Relaxed structures: TaP4

One point defect at a time was put into TaP4: P vacancy (next to 3 P and 1 Ta); P vacancy (next to 2 P and 2 Ta). The perfect cell has 30 atoms. Its lattice was held, and the atoms relaxed.

A neutral P vacancy (next to 3 P and 1 Ta) in TaP4 (C2/c), 30-atom cell, relaxed in PBEsol (VASP):
29
Lattice="-0.5951 -5.7085 -5.5417 -0.5951 5.7085 -5.5417 7.4309 0 -5.5158" pbc="T T T"
Ta 5.73 -0.701 -15.223
P 6.341 -1.072 -12.815
P 6.295 2.553 -12.762
Ta 4.672 0.697 -12.441
P 5.749 -3.129 -12.101
P 3.018 -1.105 -11.985
P -0.07 1.117 -10.104
P 5.232 -2.552 -10.015
P 5.239 1.079 -10.028
P 2.559 3.125 -10.042
Ta 3.656 -0.661 -9.624
P 4.671 -4.599 -9.252
P 1.987 1.104 -9.288
P 4.676 3.157 -9.33
P 1.598 -3.099 -7.61
P 1.567 4.604 -7.295
P 4.235 -1.102 -7.246
P 4.209 2.578 -7.224
Ta 2.605 0.704 -6.891
P 3.6 -3.165 -6.615
P 1.005 -1.164 -6.609
P 6.33 -1.076 -6.536
P 0.97 2.581 -6.501
P 3.263 0.936 -4.516
P 0.493 3.174 -4.426
Ta 1.556 -0.688 -4.151
P -0.068 -2.576 -3.806
P -0.072 1.136 -3.795
Ta 0.536 0.713 -1.405

A neutral P vacancy (next to 2 P and 2 Ta) in TaP4 (C2/c), 30-atom cell, relaxed in PBEsol (VASP):
29
Lattice="-0.5951 -5.7085 -5.5417 -0.5951 5.7085 -5.5417 7.4309 0 -5.5158" pbc="T T T"
Ta 5.735 -0.674 -15.204
P 6.326 -1.084 -12.81
P 6.271 2.591 -12.793
Ta 4.676 0.703 -12.442
P 5.738 -3.126 -12.074
P 3.042 -1.087 -12.102
P -0.029 1.093 -10.069
P 5.215 -2.523 -9.981
P 5.287 1.11 -10.049
P 2.519 2.92 -9.893
Ta 3.651 -0.692 -9.713
P 2.049 -2.55 -9.361
P 4.69 3.166 -9.36
P 4.659 -4.614 -9.293
P 1.557 -3.141 -7.271
P 4.211 -1.081 -7.283
P 4.236 2.562 -7.271
P 1.561 4.632 -7.319
Ta 2.592 0.728 -6.942
P 0.989 -1.079 -6.58
P 0.966 2.59 -6.611
P 3.646 -3.144 -6.487
P 6.296 -1.067 -6.53
P 3.209 1.066 -4.58
P 0.498 3.14 -4.498
Ta 1.586 -0.72 -4.183
P -0.04 -2.594 -3.832
P -0.057 1.074 -3.785
Ta 0.532 0.721 -1.357
